Relaxed structures: CoB

The outermost plane of Co on both faces of a (100) film of CoB was replaced by Mn or Ni. The film has 12 atoms in its cell. They relaxed, at the in-plane lattice that an earlier step gave it.

A (100) film of CoB, about 8 Å thick, relaxed in PBE (GPAW):
12
Lattice="3.0611 0 0 0 3.9175 0 0 0 19.9833" pbc="T T F"
Co 0.765 1.406 6.646
B 0.765 3.388 7.276
B 2.296 0.412 7.406
Co 2.296 2.468 8.287
Co 0.765 0.514 9.091
B 0.765 2.456 9.836
B 2.296 1.462 10.147
Co 2.296 3.403 10.892
Co 0.765 1.449 11.696
B 0.765 3.506 12.577
B 2.296 0.53 12.708
Co 2.296 2.512 13.337

A (100) film of CoB, about 8 Å thick, with Mn for the outermost Co, spin-polarized, relaxed in PBE (GPAW):
12
Lattice="3.0611 0 0 0 3.9175 0 0 0 19.6582" pbc="T T F"
Mn 0.765 1.482 6.322
B 0.765 3.45 7.105
B 2.296 0.388 7.228
Co 2.296 2.455 8.122
Co 0.765 0.519 8.937
B 0.765 2.459 9.673
B 2.296 1.458 9.985
Co 2.296 3.399 10.721
Co 0.765 1.463 11.536
B 0.765 3.529 12.43
B 2.296 0.467 12.554
Mn 2.296 2.436 13.336

A (100) film of CoB, about 8 Å thick, with Ni for the outermost Co, relaxed in PBE (GPAW):
12
Lattice="3.0611 0 0 0 3.9175 0 0 0 19.6582" pbc="T T F"
Ni 0.765 1.448 6.44
B 0.765 3.432 7.114
B 2.296 0.433 7.247
Co 2.296 2.474 8.101
Co 0.765 0.511 8.952
B 0.765 2.453 9.679
B 2.296 1.464 9.979
Co 2.296 3.406 10.707
Co 0.765 1.444 11.558
B 0.765 3.485 12.411
B 2.296 0.486 12.544
Ni 2.296 2.469 13.218
